Relaxed structures: K2AgBiSb2

In K2AgBiSb2, one Bi atom in 4 was replaced by Ge, Hf or Pb. All runs used one cell of 24 atoms, in which the atoms and the lattice relaxed.

K2AgBiSb2 (P-4m2), relaxed in PBE (CP2K):
{"group": "P-4m2", "cell": {"a": 5.029, "c": 8.407}, "sites": [["Ag", "1b", 0.5, 0.5, 0], ["Bi", "1a", 0, 0, 0], ["K", "2g", 0, 0.5, 0.3404], ["Sb", "2g", 0, 0.5, 0.7817]]}

Ge substituting for Bi in K2AgBiSb2 (P-4m2), 1 in 4, relaxed in PBEsol (VASP):
{"group": "I-4m2", "cell": {"a": 10.005, "c": 15.645}, "sites": [["Ag", "8g", 0.2424, 0.2424, 0.5], ["Bi", "2b", 0, 0, 0.5], ["Bi", "4f", 0, 0.5, 0.5021], ["Ge", "2a", 0, 0, 0], ["K", "8i", 0, 0.2476, 0.1632], ["K", "8i", 0, 0.2494, 0.6696], ["Sb", "8i", 0, 0.2275, 0.9046], ["Sb", "8i", 0, 0.2541, 0.3933]]}

Ge substituting for Bi in K2AgBiSb2 (P-4m2), 1 in 4, relaxed in PBE (CP2K):
{"group": "I-4m2", "cell": {"a": 10.239, "c": 16.024}, "sites": [["Ag", "8g", 0.243, 0.243, 0.5], ["Bi", "2b", 0, 0, 0.5], ["Bi", "4f", 0, 0.5, 0.502], ["Ge", "2a", 0, 0, 0], ["K", "8i", 0, 0.2477, 0.1633], ["K", "8i", 0, 0.2489, 0.67], ["Sb", "8i", 0, 0.2275, 0.9036], ["Sb", "8i", 0, 0.2538, 0.3929]]}

Hf substituting for Bi in K2AgBiSb2 (P-4m2), 1 in 4, relaxed in PBEsol (VASP):
{"group": "I-4m2", "cell": {"a": 9.863, "c": 16.095}, "sites": [["Ag", "8g", 0.2356, 0.2356, 0], ["Bi", "2b", 0, 0, 0.5], ["Bi", "4f", 0, 0.5, 0.5063], ["Hf", "2a", 0, 0, 0], ["K", "8i", 0, 0.2535, 0.6659], ["K", "8i", 0, 0.2576, 0.1739], ["Sb", "8i", 0, 0.223, 0.8925], ["Sb", "8i", 0, 0.2578, 0.3995]]}

Hf substituting for Bi in K2AgBiSb2 (P-4m2), 1 in 4, relaxed in PBE (CP2K):
{"group": "I-4m2", "cell": {"a": 10.119, "c": 16.408}, "sites": [["Ag", "8g", 0.2357, 0.2357, 0], ["Bi", "2b", 0, 0, 0.5], ["Bi", "4f", 0, 0.5, 0.5053], ["Hf", "2a", 0, 0, 0], ["K", "8i", 0, 0.2534, 0.666], ["K", "8i", 0, 0.2574, 0.1735], ["Sb", "8i", 0, 0.2209, 0.8926], ["Sb", "8i", 0, 0.2578, 0.3992]]}

Pb substituting for Bi in K2AgBiSb2 (P-4m2), 1 in 4, relaxed in PBEsol (VASP):
{"group": "I-4m2", "cell": {"a": 9.865, "c": 16.257}, "sites": [["Ag", "8g", 0.2458, 0.2458, 0.5], ["Bi", "2b", 0, 0, 0.5], ["Bi", "4f", 0, 0.5, 0.0017], ["K", "8i", 0, 0.2479, 0.1672], ["K", "8i", 0, 0.2516, 0.6707], ["Pb", "2a", 0, 0, 0], ["Sb", "8i", 0, 0.249, 0.3902], ["Sb", "8i", 0, 0.25, 0.8944]]}

Pb substituting for Bi in K2AgBiSb2 (P-4m2), 1 in 4, relaxed in PBE (CP2K):
{"group": "I-4m2", "cell": {"a": 10.098, "c": 16.675}, "sites": [["Ag", "8g", 0.2459, 0.2459, 0.5], ["Bi", "2b", 0, 0, 0.5], ["Bi", "4f", 0, 0.5, 0.0012], ["K", "8i", 0, 0.2483, 0.1676], ["K", "8i", 0, 0.2515, 0.6708], ["Pb", "2a", 0, 0, 0], ["Sb", "8i", 0, 0.2491, 0.39], ["Sb", "8i", 0, 0.2507, 0.8934]]}
